Relaxed structures: Rb3InI4

In Rb3InI4, one Rb atom in 12 (site 1 of 2) was replaced by Cs or Tl. All runs used one cell of 32 atoms, in which the atoms and the lattice relaxed.

Rb3InI4 (Cmmm), relaxed in HSE06 (our DFT code):
{"group": "Cmmm", "cell": {"a": 10.392, "b": 14.693, "c": 5.199}, "sites": [["I", "4h", 0.241, 0.5, 0.5], ["I", "4i", 0, 0.255, 0], ["In", "2b", 0, 0.5, 0], ["Rb", "2a", 0, 0, 0], ["Rb", "4f", 0.25, 0.25, 0.5]]}

Rb3InI4 (Cmmm), relaxed in PBEsol (our DFT code):
{"group": "Cmmm", "cell": {"a": 10.154, "b": 14.352, "c": 5.076}, "sites": [["I", "4h", 0.2379, 0.5, 0.5], ["I", "4i", 0, 0.2567, 0], ["In", "2b", 0, 0.5, 0], ["Rb", "2a", 0, 0, 0], ["Rb", "4f", 0.25, 0.25, 0.5]]}

Rb3InI4 (Cmmm), relaxed in LDA (CP2K):
{"group": "Cmmm", "cell": {"a": 9.961, "b": 14.068, "c": 4.972}, "sites": [["I", "4h", 0.2389, 0.5, 0.5], ["I", "4i", 0, 0.2562, 0], ["In", "2b", 0, 0.5, 0], ["Rb", "2a", 0, 0, 0], ["Rb", "4f", 0.25, 0.25, 0.5]]}

Cs substituting for Rb (site 1 of 2) in Rb3InI4 (Cmmm), 1 in 12, relaxed in HSE06 (our DFT code):
{"group": "Immm", "cell": {"a": 10.425, "b": 14.741, "c": 20.857}, "sites": [["Cs", "2a", 0, 0, 0], ["I", "4g", 0, 0.2598, 0], ["I", "4h", 0, 0.2562, 0.5], ["I", "8l", 0, 0.2541, 0.2494], ["I", "8m", 0.2345, 0.5, 0.3715], ["I", "8m", 0.2433, 0.5, 0.1241], ["In", "2b", 0, 0.5, 0.5], ["In", "2d", 0, 0.5, 0], ["In", "4j", 0, 0.5, 0.2484], ["Rb", "2c", 0, 0, 0.5], ["Rb", "4i", 0, 0, 0.2509], ["Rb", "16o", 0.249, 0.2493, 0.3746]]}

Cs substituting for Rb (site 1 of 2) in Rb3InI4 (Cmmm), 1 in 12, relaxed in PBEsol (our DFT code):
{"group": "Immm", "cell": {"a": 10.184, "b": 14.396, "c": 20.355}, "sites": [["Cs", "2a", 0, 0, 0], ["I", "4g", 0, 0.2611, 0], ["I", "4h", 0, 0.2576, 0.5], ["I", "8l", 0, 0.2562, 0.2494], ["I", "8m", 0.2317, 0.5, 0.3717], ["I", "8m", 0.24, 0.5, 0.124], ["In", "2b", 0, 0.5, 0.5], ["In", "2d", 0, 0.5, 0], ["In", "4j", 0, 0.5, 0.2476], ["Rb", "2c", 0, 0, 0.5], ["Rb", "4i", 0, 0, 0.2507], ["Rb", "16o", 0.2491, 0.2496, 0.3747]]}

Cs substituting for Rb (site 1 of 2) in Rb3InI4 (Cmmm), 1 in 12, relaxed in r2SCAN (our DFT code):
{"group": "Immm", "cell": {"a": 10.36, "b": 14.65, "c": 20.726}, "sites": [["Cs", "2a", 0, 0, 0], ["I", "4g", 0, 0.2603, 0], ["I", "4h", 0, 0.2563, 0.5], ["I", "8l", 0, 0.2543, 0.2494], ["I", "8m", 0.2335, 0.5, 0.3712], ["I", "8m", 0.2431, 0.5, 0.124], ["In", "2b", 0, 0.5, 0.5], ["In", "2d", 0, 0.5, 0], ["In", "4j", 0, 0.5, 0.2478], ["Rb", "2c", 0, 0, 0.5], ["Rb", "4i", 0, 0, 0.2509], ["Rb", "16o", 0.249, 0.2494, 0.3747]]}

Cs substituting for Rb (site 1 of 2) in Rb3InI4 (Cmmm), 1 in 12, relaxed in LDA (CP2K):
{"group": "Immm", "cell": {"a": 9.991, "b": 14.109, "c": 19.937}, "sites": [["Cs", "2a", 0, 0, 0], ["I", "4g", 0, 0.2611, 0], ["I", "4h", 0, 0.2571, 0.5], ["I", "8l", 0, 0.2557, 0.2494], ["I", "8m", 0.232, 0.5, 0.3712], ["I", "8m", 0.2412, 0.5, 0.1238], ["In", "2b", 0, 0.5, 0.5], ["In", "2d", 0, 0.5, 0], ["In", "4j", 0, 0.5, 0.2467], ["Rb", "2c", 0, 0, 0.5], ["Rb", "4i", 0, 0, 0.2505], ["Rb", "16o", 0.2492, 0.2498, 0.3748]]}

Tl substituting for Rb (site 1 of 2) in Rb3InI4 (Cmmm), 1 in 12, relaxed in HSE06 (our DFT code):
{"group": "Immm", "cell": {"a": 10.361, "b": 14.645, "c": 20.727}, "sites": [["I", "4g", 0, 0.2505, 0], ["I", "4h", 0, 0.2541, 0.5], ["I", "8l", 0, 0.2557, 0.2507], ["I", "8m", 0.2389, 0.5, 0.1259], ["I", "8m", 0.2469, 0.5, 0.3782], ["In", "2b", 0, 0.5, 0.5], ["In", "2d", 0, 0.5, 0], ["In", "4j", 0, 0.5, 0.252], ["Rb", "2c", 0, 0, 0.5], ["Rb", "4i", 0, 0, 0.249], ["Rb", "16o", 0.2488, 0.2493, 0.1246], ["Tl", "2a", 0, 0, 0]]}

Tl substituting for Rb (site 1 of 2) in Rb3InI4 (Cmmm), 1 in 12, relaxed in PBEsol (our DFT code):
{"group": "Immm", "cell": {"a": 10.113, "b": 14.291, "c": 20.217}, "sites": [["I", "4g", 0, 0.2507, 0], ["I", "4h", 0, 0.2558, 0.5], ["I", "8l", 0, 0.2574, 0.2509], ["I", "8m", 0.235, 0.5, 0.1265], ["I", "8m", 0.2458, 0.5, 0.3792], ["In", "2b", 0, 0.5, 0.5], ["In", "2d", 0, 0.5, 0], ["In", "4j", 0, 0.5, 0.2541], ["Rb", "2c", 0, 0, 0.5], ["Rb", "4i", 0, 0, 0.2489], ["Rb", "16o", 0.2485, 0.2494, 0.1246], ["Tl", "2a", 0, 0, 0]]}

Tl substituting for Rb (site 1 of 2) in Rb3InI4 (Cmmm), 1 in 12, relaxed in r2SCAN (our DFT code):
{"group": "Immm", "cell": {"a": 10.294, "b": 14.55, "c": 20.59}, "sites": [["I", "4g", 0, 0.2504, 0], ["I", "4h", 0, 0.2543, 0.5], ["I", "8l", 0, 0.2558, 0.2507], ["I", "8m", 0.2383, 0.5, 0.1261], ["I", "8m", 0.247, 0.5, 0.3784], ["In", "2b", 0, 0.5, 0.5], ["In", "2d", 0, 0.5, 0], ["In", "4j", 0, 0.5, 0.2525], ["Rb", "2c", 0, 0, 0.5], ["Rb", "4i", 0, 0, 0.249], ["Rb", "16o", 0.2488, 0.2493, 0.1246], ["Tl", "2a", 0, 0, 0]]}

Tl substituting for Rb (site 1 of 2) in Rb3InI4 (Cmmm), 1 in 12, relaxed in LDA (CP2K):
{"group": "Immm", "cell": {"a": 9.924, "b": 14.015, "c": 19.82}, "sites": [["I", "4g", 0, 0.2507, 0], ["I", "4h", 0, 0.2557, 0.5], ["I", "8l", 0, 0.2567, 0.2508], ["I", "8m", 0.2364, 0.5, 0.1263], ["I", "8m", 0.2458, 0.5, 0.3786], ["In", "2b", 0, 0.5, 0.5], ["In", "2d", 0, 0.5, 0], ["In", "4j", 0, 0.5, 0.2544], ["Rb", "2c", 0, 0, 0.5], ["Rb", "4i", 0, 0, 0.2493], ["Rb", "16o", 0.2487, 0.2496, 0.1247], ["Tl", "2a", 0, 0, 0]]}
